LuSc2CoSi3 (C2/m)

The starting structure is that of Sc3NiSi3 (C2/m), with Ni replaced by Co, and the Sc on one of its sites replaced by Lu.

Method
VASP relaxed the atoms and the lattice in PBE, with PBE PAW potentials (Si, Sc_sv, Co, Lu_3), a 520 eV cutoff, Gaussian smearing of 0.1 eV and 7×7×2 k-points along the computed cell's own vectors. The spins are collinear and spin–orbit coupling is left out, so no moment has an orbital part. An atom's moment is the part within a sphere round it, so the atoms' moments needn't add up to the cell's.

Computing times, on virtual CPUs of a shared server
Method | k-points | Work | Runs | Total CPU time
PBE (VASP) | 7×7×2 | 1 cell of 14 atoms, relaxed | 5 | 6 h
A total includes any relaxation, mostly from another method's geometry, and further runs for band edges, spin states, other properties or references, whose cells and meshes can differ.

The PBE formation energy is against the pure elements, each relaxed by the same method, and has no fitted corrections. In a test on known compounds, such values lay typically 0.05 eV per atom from measured enthalpies, and over 0.18 in one case of ten. It doesn't show whether the crystal is stable against other compounds.

Results
Net spin moment of the 14-atom cell: PBE gives 0.00 μB
Formation energy: PBE gives −0.822 eV/atom
Volume: PBE gives 17.31 Å³ per atom

In PBE the state given has no atom with a moment of 0.1 μB or more, and no gap or one of under 0.1 eV. Its spins started with sizes of 2.5 μB on Co. The crystal was first relaxed from a start with parallel spins, and two other patterns of signs were then tried at that geometry. Both ended with much the same moments as the first. An order that wasn't tried may lie lower. The relaxation kept the symmetry of the atoms and their starting spins. Any distortions of under 0.02 Å were then averaged out.

Structure
The crystal is monoclinic, C2/m (No. 12), with a = 9.974 Å, b = 4.036 Å, c = 12.922 Å, β = 111.3°. These and the sites are of the conventional cell, and the computed one has 14 atoms.

Element | Site | Position | Spin moment in PBE (μB)
Si | 4i | 0.0490, 0, 0.2366 | 0.00
Si | 4i | 0.1382, 0, 0.5478 | 0.00
Si | 4i | 0.1210, 0, 0.0745 | 0.00
Sc | 4i | 0.4019, 0, 0.0794 | 0.00
Sc | 4i | 0.7429, 0, 0.2241 | 0.00
Co | 4i | 0.2455, 0, 0.4152 | 0.00
Lu | 4i | 0.5210, 0, 0.3757 | 0.00